Relaxed structures: In4GaAlN6

A uniaxial stress strained In4GaAlN6 along [001]. Positive strain is tensile. The atoms and the rest of the lattice relaxed, so that the only stress is the imposed one.

In4GaAlN6 (Cm), -2% uniaxial strain along [001], relaxed in PBEsol (Quantum ESPRESSO):
{"group": "Cm", "cell": {"a": 12.554, "b": 3.414, "c": 7.973, "beta": 104.55}, "sites": [["Al", "2a", 0.2243, 0.5, 0.9414], ["Ga", "2a", 0.4436, 0, 0.8926], ["In", "2a", 0.0559, 0, 0.6242], ["In", "2a", 0.1119, 0, 0.2068], ["In", "2a", 0.2787, 0.5, 0.5654], ["In", "2a", 0.3856, 0, 0.2675], ["N", "2a", 0.0118, 0.5, 0.1352], ["N", "2a", 0.0758, 0.5, 0.7922], ["N", "2a", 0.1794, 0, 0.4814], ["N", "2a", 0.2363, 0, 0.0615], ["N", "2a", 0.3524, 0.5, 0.8411], ["N", "2a", 0.4043, 0.5, 0.4307]]}

In4GaAlN6 (Cm), -1% uniaxial strain along [001], relaxed in PBEsol (Quantum ESPRESSO):
{"group": "Cm", "cell": {"a": 12.514, "b": 3.404, "c": 8.055, "beta": 104.73}, "sites": [["Al", "2a", 0.2242, 0.5, 0.9415], ["Ga", "2a", 0.4437, 0, 0.893], ["In", "2a", 0.056, 0, 0.6243], ["In", "2a", 0.1126, 0, 0.2077], ["In", "2a", 0.2791, 0.5, 0.5658], ["In", "2a", 0.3861, 0, 0.2677], ["N", "2a", 0.0116, 0.5, 0.1343], ["N", "2a", 0.0755, 0.5, 0.7922], ["N", "2a", 0.1788, 0, 0.4809], ["N", "2a", 0.2365, 0, 0.062], ["N", "2a", 0.3517, 0.5, 0.84], ["N", "2a", 0.4042, 0.5, 0.4306]]}

In4GaAlN6 (Cm), +1% uniaxial strain along [001], relaxed in PBEsol (Quantum ESPRESSO):
{"group": "Cm", "cell": {"a": 12.44, "b": 3.386, "c": 8.217, "beta": 105.14}, "sites": [["Al", "2a", 0.2241, 0.5, 0.9417], ["Ga", "2a", 0.4437, 0, 0.8938], ["In", "2a", 0.0562, 0, 0.6245], ["In", "2a", 0.1141, 0, 0.2094], ["In", "2a", 0.2799, 0.5, 0.5665], ["In", "2a", 0.3873, 0, 0.268], ["N", "2a", 0.0112, 0.5, 0.1326], ["N", "2a", 0.0749, 0.5, 0.792], ["N", "2a", 0.1776, 0, 0.4801], ["N", "2a", 0.2368, 0, 0.063], ["N", "2a", 0.3505, 0.5, 0.8382], ["N", "2a", 0.4039, 0.5, 0.4302]]}

In4GaAlN6 (Cm), +2% uniaxial strain along [001], relaxed in PBEsol (Quantum ESPRESSO):
{"group": "Cm", "cell": {"a": 12.405, "b": 3.378, "c": 8.299, "beta": 105.38}, "sites": [["Al", "2a", 0.224, 0.5, 0.9418], ["Ga", "2a", 0.4437, 0, 0.8942], ["In", "2a", 0.0563, 0, 0.6246], ["In", "2a", 0.1149, 0, 0.2101], ["In", "2a", 0.2802, 0.5, 0.5669], ["In", "2a", 0.3879, 0, 0.2681], ["N", "2a", 0.011, 0.5, 0.132], ["N", "2a", 0.0745, 0.5, 0.7918], ["N", "2a", 0.177, 0, 0.4798], ["N", "2a", 0.2369, 0, 0.0633], ["N", "2a", 0.3498, 0.5, 0.8374], ["N", "2a", 0.4037, 0.5, 0.43]]}

In4GaAlN6 (Cm), +2% uniaxial strain along [001], other dimensions held, relaxed in PBEsol (Quantum ESPRESSO):
{"group": "Cm", "cell": {"a": 12.494, "b": 3.395, "c": 8.299, "beta": 105.21}, "sites": [["Al", "2a", 0.224, 0.5, 0.9417], ["Ga", "2a", 0.4439, 0, 0.8943], ["In", "2a", 0.0563, 0, 0.6243], ["In", "2a", 0.1142, 0, 0.2097], ["In", "2a", 0.2801, 0.5, 0.5664], ["In", "2a", 0.3875, 0, 0.268], ["N", "2a", 0.0109, 0.5, 0.1323], ["N", "2a", 0.0749, 0.5, 0.7918], ["N", "2a", 0.1774, 0, 0.48], ["N", "2a", 0.2368, 0, 0.0636], ["N", "2a", 0.3501, 0.5, 0.8376], ["N", "2a", 0.404, 0.5, 0.4302]]}
